Relaxed structures: Hf2NbC3

In Hf2NbC3, a fraction x of the Nb atoms was replaced by Mo. Every composition used one cell of 12 atoms with 2 of these sites, and the atoms and the lattice relaxed.

Hf2NbC3 (C2/m), relaxed in r2SCAN (our DFT code):
{"group": "C2/m", "cell": {"a": 5.612, "b": 3.239, "c": 7.945, "beta": 90.02}, "sites": [["C", "2c", 0, 0, 0.5], ["C", "4i", 0.1666, 0.5, 0.1607], ["Hf", "4i", 0.1666, 0.5, 0.6689], ["Nb", "2a", 0, 0, 0]]}

Hf2NbC3 (C2/m), relaxed in PBEsol (our DFT code):
{"group": "C2/m", "cell": {"a": 5.573, "b": 3.216, "c": 7.889, "beta": 90.01}, "sites": [["C", "2c", 0, 0, 0.5], ["C", "4i", 0.1666, 0.5, 0.1603], ["Hf", "4i", 0.1666, 0.5, 0.6691], ["Nb", "2a", 0, 0, 0]]}

Hf2NbC3 (C2/m), relaxed in BEEF-vdW (VASP):
{"group": "C2/m", "cell": {"a": 5.62, "b": 3.243, "c": 7.956, "beta": 90.02}, "sites": [["C", "2c", 0, 0, 0.5], ["C", "4i", 0.1666, 0.5, 0.1606], ["Hf", "4i", 0.1666, 0.5, 0.6691], ["Nb", "2a", 0, 0, 0]]}

Hf2NbC3 (C2/m), relaxed in r2SCAN+SOC (our DFT code):
{"group": "C2/m", "cell": {"a": 5.609, "b": 3.237, "c": 7.942, "beta": 90.02}, "sites": [["C", "2c", 0, 0, 0.5], ["C", "4i", 0.1666, 0.5, 0.1609], ["Hf", "4i", 0.1666, 0.5, 0.6688], ["Nb", "2a", 0, 0, 0]]}

Hf2NbC3 (C2/m), relaxed in HSE06 (our DFT code):
{"group": "C2/m", "cell": {"a": 5.597, "b": 3.231, "c": 7.93, "beta": 90.02}, "sites": [["C", "2c", 0, 0, 0.5], ["C", "4i", 0.1666, 0.5, 0.1594], ["Hf", "4i", 0.1666, 0.5, 0.6692], ["Nb", "2a", 0, 0, 0]]}

Hf2NbC3 (C2/m), relaxed in HISS (our DFT code):
{"group": "C2/m", "cell": {"a": 5.583, "b": 3.223, "c": 7.915, "beta": 90.01}, "sites": [["C", "2c", 0, 0, 0.5], ["C", "4i", 0.1666, 0.5, 0.1592], ["Hf", "4i", 0.1666, 0.5, 0.669], ["Nb", "2a", 0, 0, 0]]}

Hf4NbMoC6 (C2/m), relaxed in PBEsol (our DFT code):
{"group": "C2/m", "cell": {"a": 16.649, "b": 3.199, "c": 5.545, "beta": 109.42}, "sites": [["C", "4i", 0.079, 0.5, 0.9145], ["C", "4i", 0.0796, 0, 0.412], ["C", "4i", 0.2498, 0, 0.2496], ["Hf", "4i", 0.1642, 0, 0.8312], ["Hf", "4i", 0.1645, 0.5, 0.3307], ["Mo", "2a", 0, 0, 0], ["Nb", "2d", 0, 0.5, 0.5]]}

Hf4NbMoC6 (C2/m), relaxed in BEEF-vdW (VASP):
{"group": "C2/m", "cell": {"a": 16.789, "b": 3.227, "c": 5.596, "beta": 109.43}, "sites": [["C", "4i", 0.0793, 0.5, 0.9143], ["C", "4i", 0.0798, 0, 0.4131], ["C", "4i", 0.2498, 0, 0.2496], ["Hf", "4i", 0.1643, 0, 0.8313], ["Hf", "4i", 0.1645, 0.5, 0.3307], ["Mo", "2a", 0, 0, 0], ["Nb", "2d", 0, 0.5, 0.5]]}

Hf4NbMoC6 (C2/m), relaxed in r2SCAN+SOC (our DFT code):
{"group": "C2/m", "cell": {"a": 16.751, "b": 3.22, "c": 5.583, "beta": 109.42}, "sites": [["C", "4i", 0.0794, 0.5, 0.9146], ["C", "4i", 0.08, 0, 0.4131], ["C", "4i", 0.2498, 0, 0.2495], ["Hf", "4i", 0.1644, 0, 0.8314], ["Hf", "4i", 0.1645, 0.5, 0.3307], ["Mo", "2a", 0, 0, 0], ["Nb", "2d", 0, 0.5, 0.5]]}

Hf4NbMoC6 (C2/m), relaxed in HSE06 (our DFT code):
{"group": "C2/m", "cell": {"a": 16.72, "b": 3.211, "c": 5.571, "beta": 109.41}, "sites": [["C", "4i", 0.0785, 0.5, 0.9141], ["C", "4i", 0.0792, 0, 0.4126], ["C", "4i", 0.2498, 0, 0.2495], ["Hf", "4i", 0.1641, 0, 0.8311], ["Hf", "4i", 0.1643, 0.5, 0.3304], ["Mo", "2a", 0, 0, 0], ["Nb", "2d", 0, 0.5, 0.5]]}

Hf4NbMoC6 (C2/m), relaxed in HISS (our DFT code):
{"group": "C2/m", "cell": {"a": 16.675, "b": 3.203, "c": 5.557, "beta": 109.4}, "sites": [["C", "4i", 0.0784, 0.5, 0.9141], ["C", "4i", 0.0791, 0, 0.4129], ["C", "4i", 0.2497, 0, 0.2496], ["Hf", "4i", 0.1642, 0, 0.8312], ["Hf", "4i", 0.1643, 0.5, 0.3302], ["Mo", "2a", 0, 0, 0], ["Nb", "2d", 0, 0.5, 0.5]]}

Hf2MoC3 (C2/m), relaxed in r2SCAN (our DFT code):
{"group": "C2/m", "cell": {"a": 5.561, "b": 3.212, "c": 7.839, "beta": 90.0}, "sites": [["C", "2c", 0, 0, 0.5], ["C", "4i", 0.1667, 0.5, 0.1565], ["Hf", "4i", 0.1667, 0.5, 0.6734], ["Mo", "2a", 0, 0, 0]]}

Hf2MoC3 (C2/m), relaxed in PBEsol (our DFT code):
{"group": "C2/m", "cell": {"a": 5.522, "b": 3.19, "c": 7.789, "beta": 90.01}, "sites": [["C", "2c", 0, 0, 0.5], ["C", "4i", 0.1667, 0.5, 0.8444], ["Hf", "4i", 0.1666, 0.5, 0.3266], ["Mo", "2a", 0, 0, 0]]}

Hf2MoC3 (C2/m), relaxed in BEEF-vdW (VASP):
{"group": "C2/m", "cell": {"a": 5.574, "b": 3.22, "c": 7.854, "beta": 90.0}, "sites": [["C", "2c", 0, 0, 0.5], ["C", "4i", 0.1667, 0.5, 0.1566], ["Hf", "4i", 0.1667, 0.5, 0.6733], ["Mo", "2a", 0, 0, 0]]}

Hf2MoC3 (C2/m), relaxed in r2SCAN+SOC (our DFT code):
{"group": "C2/m", "cell": {"a": 5.558, "b": 3.211, "c": 7.836, "beta": 90.0}, "sites": [["C", "2c", 0, 0, 0.5], ["C", "4i", 0.1667, 0.5, 0.1567], ["Hf", "4i", 0.1667, 0.5, 0.6733], ["Mo", "2a", 0, 0, 0]]}

Hf2MoC3 (C2/m), relaxed in HSE06 (our DFT code):
{"group": "C2/m", "cell": {"a": 5.542, "b": 3.202, "c": 7.819, "beta": 90.0}, "sites": [["C", "2c", 0, 0, 0.5], ["C", "4i", 0.1667, 0.5, 0.1549], ["Hf", "4i", 0.1667, 0.5, 0.6739], ["Mo", "2a", 0, 0, 0]]}

Hf2MoC3 (C2/m), relaxed in HISS (our DFT code):
{"group": "C2/m", "cell": {"a": 5.525, "b": 3.192, "c": 7.798, "beta": 90.0}, "sites": [["C", "2c", 0, 0, 0.5], ["C", "4i", 0.1668, 0.5, 0.1548], ["Hf", "4i", 0.1667, 0.5, 0.6739], ["Mo", "2a", 0, 0, 0]]}
